Relaxed structures: CoAlSi

In CoAlSi, one Co atom in 12 was replaced by Cu or Pd. All runs used one cell of 36 atoms, in which the atoms and the lattice relaxed.

CoAlSi (P21/m), relaxed in HSE06:
{"group": "P2_1/m", "cell": {"a": 4.492, "b": 3.877, "c": 4.82, "beta": 108.7}, "sites": [["Al", "2e", 0.1473, 0.75, 0.8965], ["Co", "2e", 0.1198, 0.75, 0.3847], ["Si", "2e", 0.3762, 0.25, 0.5941]]}

CoAlSi (P21/m), relaxed in HISS:
{"group": "P2_1/m", "cell": {"a": 4.453, "b": 3.865, "c": 4.8, "beta": 108.62}, "sites": [["Al", "2e", 0.1449, 0.75, 0.8945], ["Co", "2e", 0.1181, 0.75, 0.3827], ["Si", "2e", 0.3756, 0.25, 0.5914]]}

Cu substituting for Co in CoAlSi (P21/m), 1 in 12, relaxed in r2SCAN:
36
Lattice="0 7.6728 0 6.1183 -3.8364 -4.5773 -1.4689 0 -9.2116" pbc="T T T"
Cu 4.595 -0.959 -11.993
Si 2.3 2.877 -11.992
Co 4.624 2.877 -11.98
Co 3.144 0.938 -11.011
Co 3.144 4.816 -11.011
Al -0.559 2.877 -9.689
Al 3.936 2.877 -9.65
Al -0.612 6.714 -9.654
Al 3.933 -0.959 -9.618
Al 2.246 0.964 -8.752
Al 2.246 4.791 -8.752
Si 0.756 -0.959 -7.388
Co 3.055 -0.959 -7.409
Si 0.801 2.877 -7.433
Co 3.098 2.877 -7.414
Si 5.32 -0.959 -7.34
Si 5.328 2.877 -7.34
Co 1.596 0.971 -6.411
Si 3.898 0.954 -6.438
Co 1.596 4.783 -6.411
Si 3.898 4.8 -6.438
Si -0.658 0.889 -6.299
Si -0.658 4.866 -6.299
Al 2.406 -0.959 -5.057
Al 2.419 2.877 -5.057
Al 5.202 -2.932 -4.149
Al 0.711 0.964 -4.126
Al 5.202 1.014 -4.149
Al 0.711 4.791 -4.126
Co 1.473 -0.959 -2.793
Si 3.717 -0.959 -2.816
Co 1.505 2.877 -2.814
Co 0.041 0.97 -1.759
Si 2.353 0.952 -1.831
Co 0.041 4.785 -1.759
Si 2.353 4.803 -1.831

Cu substituting for Co in CoAlSi (P21/m), 1 in 12, relaxed in PBEsol:
36
Lattice="0 7.6529 0 6.112 -3.8265 -4.5748 -1.4712 0 -9.2116" pbc="T T T"
Cu 4.579 -0.957 -11.996
Si 2.297 2.87 -11.979
Co 4.614 2.87 -11.971
Co 3.143 0.934 -11.013
Co 3.143 4.806 -11.013
Al -0.554 2.87 -9.681
Al 3.954 -0.957 -9.603
Al 3.94 2.87 -9.638
Al -0.589 6.696 -9.643
Al 2.22 0.954 -8.762
Al 2.22 4.786 -8.762
Si 0.756 -0.957 -7.388
Co 3.049 -0.957 -7.399
Si 0.792 2.87 -7.422
Co 3.084 2.87 -7.414
Si 5.317 -0.957 -7.336
Si 5.32 2.87 -7.338
Co 1.592 0.97 -6.413
Si 3.89 0.953 -6.441
Co 1.592 4.77 -6.413
Si 3.89 4.786 -6.441
Si -0.661 0.891 -6.306
Si -0.661 4.848 -6.306
Al 2.411 -0.957 -5.049
Al 2.441 2.87 -5.043
Al 5.181 -2.933 -4.157
Al 5.181 1.02 -4.157
Al 0.696 0.968 -4.133
Al 0.696 4.772 -4.133
Co 1.469 -0.957 -2.793
Si 3.713 -0.957 -2.807
Co 1.507 2.87 -2.804
Si 2.349 0.947 -1.828
Co 0.041 0.965 -1.765
Co 0.041 4.774 -1.765
Si 2.349 4.792 -1.828

Cu substituting for Co in CoAlSi (P21/m), 1 in 12, relaxed in HSE06:
36
Lattice="0 7.6856 0 6.0798 -3.8428 -4.5756 -1.44 0 -9.1818" pbc="T T T"
Cu 4.591 -0.961 -11.96
Si 2.305 2.882 -11.954
Co 4.623 2.882 -11.957
Co 3.129 0.937 -10.987
Co 3.129 4.827 -10.987
Al -0.518 2.882 -9.667
Al 3.891 -0.961 -9.608
Al 3.929 2.882 -9.64
Al -0.6 6.725 -9.627
Al 2.252 0.976 -8.728
Al 2.252 4.788 -8.728
Co 3.047 -0.961 -7.418
Si 0.824 2.882 -7.392
Co 3.099 2.882 -7.408
Si 0.772 -0.961 -7.332
Si 5.295 -0.961 -7.283
Si 5.309 2.882 -7.299
Si 3.878 0.955 -6.464
Si 3.878 4.809 -6.464
Co 1.611 0.975 -6.398
Co 1.611 4.789 -6.398
Si -0.641 0.877 -6.27
Si -0.641 4.887 -6.27
Al 2.406 -0.961 -5.055
Al 2.406 2.882 -5.054
Al 5.164 -2.943 -4.136
Al 0.707 0.957 -4.108
Al 5.164 1.022 -4.136
Al 0.707 4.807 -4.108
Co 1.452 -0.961 -2.783
Si 3.689 -0.961 -2.824
Co 1.481 2.882 -2.823
Si 2.333 0.954 -1.865
Si 2.333 4.81 -1.865
Co 0.045 0.974 -1.728
Co 0.045 4.79 -1.728

Pd substituting for Co in CoAlSi (P21/m), 1 in 12, relaxed in PBEsol:
36
Lattice="0 7.6976 0 6.1437 -3.8488 -4.5937 -1.4552 0 -9.2184" pbc="T T T"
Pd 4.648 -0.962 -12.073
Si 2.242 -0.962 -11.972
Si 2.322 2.887 -11.988
Co 4.648 2.887 -11.984
Co 3.151 0.965 -11.01
Co 3.151 4.808 -11.01
Al -0.539 2.887 -9.738
Al 3.957 2.887 -9.654
Al -0.554 6.735 -9.658
Al 3.973 -0.962 -9.611
Al 2.25 0.953 -8.764
Al 2.25 4.821 -8.764
Si 0.782 -0.962 -7.417
Co 3.091 -0.962 -7.394
Si 5.355 -0.962 -7.353
Si 0.864 2.887 -7.408
Co 3.116 2.887 -7.426
Si 5.354 2.887 -7.366
Si 3.925 0.962 -6.453
Si 3.925 4.811 -6.453
Co 1.623 0.964 -6.413
Co 1.623 4.809 -6.413
Si -0.641 0.864 -6.323
Si -0.641 4.909 -6.323
Al 2.413 -0.962 -5.057
Al 2.464 2.887 -5.058
Al 5.219 -2.992 -4.18
Al 5.219 1.067 -4.18
Al 0.712 0.978 -4.144
Al 0.712 4.795 -4.144
Co 1.478 -0.962 -2.812
Co 1.513 2.887 -2.826
Co 0.046 0.962 -1.789
Si 2.348 0.962 -1.835
Co 0.046 4.811 -1.789
Si 2.348 4.811 -1.835

Pd substituting for Co in CoAlSi (P21/m), 1 in 12, relaxed in r2SCAN (second run):
36
Lattice="0 7.7339 0 6.1447 -3.867 -4.6014 -1.4474 0 -9.2231" pbc="T T T"
Pd 4.626 -0.967 -12.135
Si 2.339 2.9 -12.023
Co 4.677 2.9 -11.956
Si 2.233 -0.967 -11.932
Co 3.153 0.965 -11.015
Co 3.153 4.836 -11.015
Al -0.598 2.9 -9.772
Al 3.902 2.9 -9.687
Al -0.516 6.767 -9.671
Al 4.004 -0.967 -9.625
Al 2.282 0.925 -8.756
Al 2.282 4.875 -8.756
Co 3.107 2.9 -7.47
Si 0.797 -0.967 -7.431
Co 3.112 -0.967 -7.376
Si 5.365 -0.967 -7.369
Si 0.854 2.9 -7.39
Si 5.346 2.9 -7.364
Si 3.932 0.978 -6.464
Si 3.932 4.823 -6.464
Co 1.631 0.977 -6.41
Co 1.631 4.823 -6.41
Si -0.634 0.882 -6.327
Si -0.634 4.919 -6.327
Al 2.336 -0.967 -5.084
Al 2.493 2.9 -5.066
Al 5.25 -3.056 -4.177
Al 5.25 1.123 -4.177
Al 0.733 1.017 -4.138
Al 0.733 4.784 -4.138
Co 1.471 -0.967 -2.854
Co 1.521 2.9 -2.809
Co 0.047 0.957 -1.784
Si 2.348 0.969 -1.844
Co 0.047 4.843 -1.784
Si 2.348 4.832 -1.844

Pd substituting for Co in CoAlSi (P21/m), 1 in 12, relaxed in HSE06:
36
Lattice="0 7.7421 0 6.1023 -3.871 -4.6013 -1.4197 0 -9.1992" pbc="T T T"
Pd 4.585 -0.968 -12.159
Si 2.348 2.903 -12.006
Co 4.671 2.903 -11.892
Si 2.226 -0.968 -11.847
Co 3.139 0.956 -10.986
Co 3.139 4.851 -10.986
Al -0.607 2.903 -9.764
Al 3.853 2.903 -9.684
Al -0.458 6.774 -9.652
Al 4.02 -0.968 -9.61
Al 2.286 0.902 -8.732
Al 2.286 4.904 -8.732
Co 3.079 2.903 -7.495
Si 0.813 -0.968 -7.416
Co 3.107 -0.968 -7.348
Si 5.339 -0.968 -7.347
Si 0.853 2.903 -7.316
Si 5.314 2.903 -7.326
Si 3.91 0.983 -6.486
Si 3.91 4.823 -6.486
Co 1.64 0.986 -6.387
Co 1.64 4.82 -6.387
Si -0.618 0.891 -6.333
Si -0.618 4.916 -6.333
Al 2.288 -0.968 -5.088
Al 2.521 2.903 -5.055
Al 5.221 -3.102 -4.168
Al 5.221 1.167 -4.168
Al 0.733 1.043 -4.126
Al 0.733 4.764 -4.126
Co 1.452 -0.968 -2.885
Co 1.505 2.903 -2.789
Si 2.325 0.975 -1.883
Si 2.325 4.832 -1.883
Co 0.053 0.95 -1.765
Co 0.053 4.856 -1.765

Pd substituting for Co in CoAlSi (P21/m), 1 in 12, relaxed in HISS:
36
Lattice="0 7.7128 0 6.059 -3.8564 -4.5812 -1.4103 0 -9.1601" pbc="T T T"
Pd 4.549 -0.964 -12.117
Si 2.33 2.892 -11.958
Si 2.207 -0.964 -11.769
Co 4.637 2.892 -11.835
Co 3.117 0.951 -10.932
Co 3.117 4.833 -10.932
Al -0.624 2.892 -9.734
Al 3.987 -0.964 -9.576
Al 3.813 2.892 -9.649
Al -0.45 6.749 -9.622
Al 2.277 0.899 -8.686
Al 2.277 4.886 -8.686
Co 3.054 2.892 -7.471
Si 0.807 -0.964 -7.388
Co 3.082 -0.964 -7.316
Si 5.297 -0.964 -7.318
Si 0.849 2.892 -7.261
Si 5.277 2.892 -7.278
Si 3.883 0.979 -6.468
Si 3.883 4.805 -6.468
Co 1.631 0.983 -6.351
Co 1.631 4.801 -6.351
Si -0.612 0.884 -6.319
Si -0.612 4.9 -6.319
Al 2.255 -0.964 -5.074
Al 2.515 2.892 -5.036
Al 5.188 -3.104 -4.145
Al 0.735 1.043 -4.102
Al 5.188 1.176 -4.145
Al 0.735 4.741 -4.102
Co 1.441 -0.964 -2.879
Co 1.488 2.892 -2.777
Si 2.308 0.975 -1.889
Si 2.308 4.81 -1.889
Co 0.054 0.947 -1.753
Co 0.054 4.838 -1.753
